Relaxed structures: Si6C5Ge

The amount of P in Si6C5Ge was varied, by putting it in place of one C atom (site 5 of 5) in cells of 48, 24 and 12 atoms. In each cell the atoms and the lattice relaxed.

Si6C5Ge (Pm), relaxed in optB86b-vdW (VASP):
{"group": "Pm", "cell": {"a": 5.637, "b": 3.162, "c": 7.978, "beta": 90.19}, "sites": [["C", "1a", 0.0001, 0, 0.9988], ["C", "1a", 0.325, 0, 0.3525], ["C", "1a", 0.6739, 0, 0.6474], ["C", "1b", 0.1579, 0.5, 0.6666], ["C", "1b", 0.841, 0.5, 0.3344], ["Ge", "1b", 0.4928, 0.5, 0.0084], ["Si", "1a", 0.0003, 0, 0.2486], ["Si", "1a", 0.3282, 0, 0.5916], ["Si", "1a", 0.7115, 0, 0.8832], ["Si", "1b", 0.1288, 0.5, 0.9052], ["Si", "1b", 0.5004, 0.5, 0.2911], ["Si", "1b", 0.84, 0.5, 0.5723]]}

P substituting for C (site 5 of 5) in Si6C5Ge (Pm), 5% P, relaxed in r2SCAN (our DFT code):
48
Lattice="-5.673 6.3733 0.0029 -5.673 -6.3733 0.0029 5.6688 0 7.9732" pbc="T T T"
C -5.682 -3.191 0.034
C -5.671 0 0.024
C -5.682 3.191 0.034
Si -9.721 0 0.582
Si -6.431 -4.771 0.761
Si -6.394 -1.586 0.765
Si -6.394 1.586 0.765
Si -6.431 4.771 0.761
Si -4.045 -3.175 0.932
Si -4.027 0 0.928
Si -4.045 3.175 0.932
C -6.503 -1.608 2.67
C -0.943 -1.618 2.666
P 1.879 0 2.744
C -6.503 1.608 2.67
C -0.943 1.618 2.666
C -3.828 -3.155 2.816
C -3.81 0 2.815
C -3.828 3.155 2.816
Si -1.875 -3.211 3.264
Si -7.279 0 3.31
Si -1.869 0 3.275
Si -1.875 3.211 3.264
Si -4.726 -1.581 3.425
Si -4.726 1.581 3.425
Si 0.78 -1.781 3.476
Si 0.78 1.781 3.476
C -1.848 -3.201 5.16
C -7.504 0 5.18
C -1.85 0 5.182
C -1.848 3.201 5.16
C -4.765 -1.589 5.322
C 0.881 -1.616 5.342
C -4.765 1.589 5.322
C 0.881 1.616 5.342
Si -2.843 -4.778 5.66
Si -2.83 -1.609 5.661
Si -2.83 1.609 5.661
Si -2.843 4.778 5.66
Si -0.009 -3.208 6.014
Si -5.687 0 5.978
Si -0.016 0 5.996
Si -0.009 3.208 6.014
Ge -2.772 -1.677 7.906
Ge 2.855 -1.59 7.915
C 5.593 0 7.93
Ge 2.855 1.59 7.915
Ge -2.772 1.677 7.906

P substituting for C (site 5 of 5) in Si6C5Ge (Pm), 5% P, relaxed in PBEsol (our DFT code):
48
Lattice="-5.6814 6.3179 0.0079 -5.6814 -6.3179 0.0079 5.6702 0 7.9749" pbc="T T T"
C -5.69 -3.163 0.032
C -5.683 0 0.02
C -5.69 3.163 0.032
Si -9.739 0 0.601
Si -6.43 -4.732 0.776
Si -6.4 -1.573 0.78
Si -6.4 1.573 0.78
Si -6.43 4.732 0.776
Si -4.073 -3.128 0.962
Si -4.059 0 0.959
Si -4.073 3.128 0.962
C -6.509 -1.599 2.677
C -0.951 -1.602 2.667
C -6.509 1.599 2.677
C -0.951 1.602 2.667
C -3.828 -3.128 2.834
C -3.812 0 2.833
P 1.887 0 2.755
C -3.828 3.128 2.834
Si -1.883 -3.187 3.264
Si -7.284 0 3.319
Si -1.877 0 3.278
Si -1.883 3.187 3.264
Si -4.738 -1.567 3.442
Si -4.738 1.567 3.442
Si 0.767 -1.769 3.484
Si 0.767 1.769 3.484
C -1.848 -3.173 5.162
C -7.513 0 5.188
C -1.853 0 5.188
C -1.848 3.173 5.162
C -4.778 -1.575 5.337
C 0.875 -1.601 5.35
C -4.778 1.575 5.337
C 0.875 1.601 5.35
Si -2.858 -4.738 5.635
Si -2.842 -1.596 5.649
Si -2.842 1.596 5.649
Si -2.858 4.738 5.635
Si -0.02 -3.181 6.021
Si -5.703 0 5.99
Si -0.026 0 6.002
Si -0.02 3.181 6.021
Ge -2.775 -1.69 7.904
Ge 2.867 -1.564 7.896
C 5.595 0 7.926
Ge 2.867 1.564 7.896
Ge -2.775 1.69 7.904

P substituting for C (site 5 of 5) in Si6C5Ge (Pm), 5% P, relaxed in HSE06 (our DFT code):
48
Lattice="-5.6605 6.3627 0.0024 -5.6605 -6.3627 0.0024 5.6571 0 7.96" pbc="T T T"
C -5.67 -3.186 0.033
C -5.659 0 0.022
C -5.67 3.186 0.033
Si -9.701 0 0.576
Si -6.415 -4.763 0.759
Si -6.377 -1.583 0.763
Si -6.377 1.583 0.763
Si -6.415 4.763 0.759
Si -4.042 -3.168 0.939
Si -4.021 0 0.933
Si -4.042 3.168 0.939
C -6.486 -1.606 2.663
C -0.941 -1.615 2.661
P 1.875 0 2.738
C -6.486 1.606 2.663
C -0.941 1.615 2.661
C -3.817 -3.149 2.818
C -3.8 0 2.816
C -3.817 3.149 2.818
Si -1.87 -3.207 3.255
Si -7.259 0 3.301
Si -1.864 0 3.268
Si -1.87 3.207 3.255
Si -4.715 -1.578 3.421
Si -4.715 1.578 3.421
Si 0.777 -1.78 3.472
Si 0.777 1.78 3.472
C -1.841 -3.196 5.148
C -1.841 3.196 5.148
C -7.487 0 5.167
C -1.844 0 5.172
C -4.755 -1.587 5.314
C 0.879 -1.613 5.334
C -4.755 1.587 5.314
C 0.879 1.613 5.334
Si -2.837 -4.77 5.642
Si -2.823 -1.608 5.646
Si -2.823 1.608 5.646
Si -2.837 4.77 5.642
Si -0.009 -3.203 6.006
Si -5.676 0 5.968
Si -0.015 0 5.988
Si -0.009 3.203 6.006
Ge -2.766 -1.68 7.892
Ge 2.847 -1.587 7.9
C 5.578 0 7.916
Ge 2.847 1.587 7.9
Ge -2.766 1.68 7.892

P substituting for C (site 5 of 5) in Si6C5Ge (Pm), 10% P, relaxed in r2SCAN (our DFT code):
24
Lattice="0 -6.4562 0 -5.7325 3.2281 -0.0073 -0.0103 3.2281 -8.0004" pbc="T T T"
C -0.021 0 -7.961
Si -4.101 0 -7.427
Si -0.767 -1.605 -7.239
Si -0.767 1.605 -7.239
Si -4.09 3.228 -7.075
C -0.889 -1.626 -5.327
P -3.82 0 -5.251
C -0.889 1.626 -5.327
C -3.87 3.228 -5.175
Si -1.877 -3.228 -4.72
Si -1.645 0 -4.682
Si -4.909 -1.777 -4.502
Si -4.909 1.777 -4.502
C -1.874 -3.228 -2.808
C -1.851 0 -2.819
C -4.838 -1.627 -2.63
C -4.838 1.627 -2.63
Si -2.864 -1.602 -2.329
Si -2.864 1.602 -2.329
Si -0.011 -3.228 -1.976
Si -0.037 0 -1.973
Ge -2.818 -1.549 -0.07
Ge -2.818 1.549 -0.07
C -0.078 0 -0.018

P substituting for C (site 5 of 5) in Si6C5Ge (Pm), 10% P, relaxed in PBEsol (our DFT code):
24
Lattice="0 -6.4069 0 -5.7371 3.2035 -0.0032 -0.0045 3.2035 -7.9989" pbc="T T T"
C -0.029 0 -7.968
Si -4.101 0 -7.419
Si -0.752 -1.598 -7.23
Si -0.752 1.598 -7.23
Si -4.123 3.203 -7.043
C -0.884 -1.62 -5.326
C -0.884 1.62 -5.326
P -3.808 0 -5.245
C -3.865 3.203 -5.156
Si -1.879 -3.203 -4.718
Si -1.637 0 -4.685
Si -4.913 -1.758 -4.49
Si -4.913 1.758 -4.49
C -1.869 -3.203 -2.804
C -1.843 0 -2.823
C -4.841 -1.612 -2.618
C -4.841 1.612 -2.618
Si -2.868 -1.588 -2.349
Si -2.868 1.588 -2.349
Si -0.017 -3.203 -1.973
Si -0.038 0 -1.972
Ge -2.81 -1.512 -0.081
Ge -2.81 1.512 -0.081
C -0.077 0 -0.025

P substituting for C (site 5 of 5) in Si6C5Ge (Pm), 10% P, relaxed in HSE06 (our DFT code):
24
Lattice="0 -6.4552 0 -5.7159 3.2276 -0.0087 -0.0122 3.2276 -7.9826" pbc="T T T"
C -0.026 0 -7.944
Si -4.087 0 -7.429
Si -0.763 -1.605 -7.222
Si -0.763 1.605 -7.222
Si -4.088 3.228 -7.047
C -0.886 -1.625 -5.314
C -0.886 1.625 -5.314
P -3.812 0 -5.25
C -3.86 3.228 -5.151
Si -1.873 -3.228 -4.708
Si -1.643 0 -4.679
Si -4.893 -1.773 -4.49
Si -4.893 1.773 -4.49
C -1.868 -3.228 -2.799
C -1.847 0 -2.821
C -4.826 -1.625 -2.623
C -4.826 1.625 -2.623
Si -2.856 -1.6 -2.328
Si -2.856 1.6 -2.328
Si -0.013 -3.228 -1.967
Si -0.04 0 -1.969
Ge -2.812 -1.539 -0.069
Ge -2.812 1.539 -0.069
C -0.08 0 -0.021

P substituting for C (site 5 of 5) in Si6C5Ge (Pm), 20% P, relaxed in r2SCAN (our DFT code):
12
Lattice="0 -3.2896 0 5.8642 0 0.0249 0.0356 0 8.0411" pbc="T T T"
C 5.779 0 0.037
Si 1.665 0 0.61
Si 5.07 -1.645 0.79
C 4.987 -1.645 2.713
P 1.996 0 2.808
Si 4.209 0 3.365
Si 0.769 -1.645 3.61
C 4.016 0 5.241
C 0.911 -1.645 5.47
Si 2.98 -1.645 5.686
Si 5.844 0 6.106
Ge 3.019 -1.645 7.965

P substituting for C (site 5 of 5) in Si6C5Ge (Pm), 20% P, relaxed in PBEsol (our DFT code):
12
Lattice="0 -3.2347 0 5.8851 0 0.0299 0.0424 0 8.0654" pbc="T T T"
C 5.788 0 0.034
Si 1.633 0 0.645
Si 5.09 -1.617 0.807
C 5.016 -1.617 2.718
P 2.034 0 2.829
Si 4.241 0 3.384
Si 0.767 -1.617 3.634
C 4.038 0 5.257
C 0.923 -1.617 5.497
Si 2.981 -1.617 5.67
Si 5.863 0 6.131
Ge 3.055 -1.617 7.962

P substituting for C (site 5 of 5) in Si6C5Ge (Pm), 20% P, relaxed in optB86b-vdW (VASP):
12
Lattice="0 -3.2948 0 5.8897 0 0.0241 0.0344 0 8.067" pbc="T T T"
C 5.801 0 0.037
Si 1.669 0 0.616
Si 5.093 -1.647 0.793
C 5.009 -1.647 2.718
P 2.008 0 2.822
Si 4.23 0 3.372
Si 0.769 -1.647 3.626
C 4.036 0 5.256
C 0.913 -1.647 5.495
Si 2.989 -1.647 5.691
Si 5.865 0 6.128
Ge 3.036 -1.647 7.983

P substituting for C (site 5 of 5) in Si6C5Ge (Pm), 20% P, relaxed in HSE06 (our DFT code):
12
Lattice="0 -3.2808 0 5.8557 0 0.0267 0.0381 0 8.0227" pbc="T T T"
C 5.767 0 0.037
Si 1.654 0 0.612
Si 5.065 -1.64 0.792
C 4.984 -1.64 2.708
P 1.997 0 2.807
Si 4.21 0 3.357
Si 0.768 -1.64 3.605
C 4.012 0 5.227
C 0.914 -1.64 5.46
Si 2.975 -1.64 5.666
Si 5.836 0 6.093
Ge 3.018 -1.64 7.946
